Rb3CrV2O8 (P-3m1)

The starting structure is that of K3V3O8 (P-3m1), with the V on one of its sites replaced by Cr, and K replaced by Rb.

VASP relaxed the atoms and the lattice in PBE+U, with PBE PAW potentials (O, V_pv, Cr_pv, Rb_sv), a 520 eV cutoff, Gaussian smearing of 0.05 eV, U = 3.25 eV on V d, U = 3.7 eV on Cr d and 4×4×4 k-points along the computed cell's own vectors. r2SCAN was run once at that geometry, with no U, from the same starting spins. Its potential for Cr has the 3p shell in the core. The spins are collinear and spin–orbit coupling is left out, so no moment has an orbital part. An atom's moment is the part within a sphere round it, so the atoms' moments needn't add up to the cell's. In a test, such moments on V to Ni lay typically 0.2 to 0.4 μB from measured ordered moments. In a test, a search of spin orders like the one below ended with antiparallel spins for three in four known antiferromagnets, and with parallel ones for seven in eight ferromagnets.

Computing times, on virtual CPUs of a shared Intel Xeon server
Method | k-points | Work | Runs | Total CPU time
PBE+U (VASP) | 4×4×4 | 1 cell of 28 atoms, relaxed | 7 | 6.6 h
r2SCAN (VASP) | 4×4×4 | 1 cell of 28 atoms, fixed geometry | 1 | 2.3 h
A total includes any relaxation, mostly from another method's geometry, and further runs for band edges, spin states, other properties or references, whose cells and meshes can differ.

The PBE+U formation energy is against the pure elements, each relaxed by the same method but with no U on V or Cr. It includes the fitted corrections of Wang et al. (2021) that the Materials Project uses: −0.687 eV for each O, −1.700 eV for each V and −1.999 eV for each Cr. In a test on known compounds, such values lay typically 0.05 eV per atom from measured enthalpies, and over 0.18 in one case of ten. It doesn't show whether the crystal is stable against other compounds.

The crystal is trigonal (P-3m1). Its 28-atom cell in extended XYZ format, in Å:
28
Lattice="-5.8021 0 0 2.9011 -5.0248 -7.9474 2.9011 -5.0248 7.9474" pbc="T T T"
O -2.901 -1.675 -0.569
O 2.901 -8.375 0.569
O -1.454 -4.19 -5.141
O 1.454 -4.19 -5.141
O 2.901 -6.695 2.806
O -2.901 -3.354 -2.806
O -1.454 -5.86 5.141
O 1.454 -5.86 5.141
O 0 -6.7 -0.569
O 0 -3.35 0.569
O -1.454 -4.19 2.806
O 1.454 -4.19 2.806
O 2.901 -6.695 -5.141
O -2.901 -3.354 5.141
O -1.454 -5.86 -2.806
O 1.454 -5.86 -2.806
V -2.901 -1.675 -2.261
V 2.901 -8.375 2.261
V 0 -6.7 -2.261
V 0 -3.35 2.261
Cr 2.901 -5.025 -3.974
Cr 2.901 -5.025 3.974
Rb 0 0 0
Rb 0 -6.7 2.217
Rb 0 -3.35 -2.217
Rb 2.901 -5.025 0
Rb -2.901 -1.675 2.217
Rb 2.901 -8.375 -2.217

Spin moments in μB, in the same order of atoms:
PBE+U: 0.00 0.00 −0.01 −0.01 0.01 −0.01 0.01 0.01 0.00 0.00 0.01 0.01 −0.01 0.01 −0.01 −0.01 −0.01 0.01 0.01 −0.01 2.88 −2.88 0.00 0.00 0.00 0.00 0.00 0.00
r2SCAN: 0.00 0.00 −0.01 −0.01 0.01 −0.01 0.01 0.01 0.00 0.00 0.01 0.01 −0.01 0.01 −0.01 −0.01 −0.01 0.01 0.01 −0.01 2.80 −2.80 0.00 0.00 0.00 0.00 0.00 0.00

Net spin moment of the 28-atom cell: PBE+U gives 0.00 μB, r2SCAN gives 0.00 μB
Formation energy: PBE+U gives −2.364 eV/atom
Volume: PBE+U gives 16.55 Å³ per atom

In PBE+U the state given has antiparallel spins that cancel, and a gap at the computed k-points. Its spins started with sizes of 4 μB on Cr. The cell was doubled to hold this order. The crystal was first relaxed from a start with parallel spins, and two other patterns of signs were then tried at that geometry. The lower lay 2 meV per atom of Cr below the first state, so it was relaxed in its turn and is the one given. The first had parallel spins, with a net moment of 6.00 μB for this cell. So small a difference leaves the true order open. The relaxation kept the symmetry of the atoms and their starting spins. Any distortions of under 0.02 Å were then averaged out.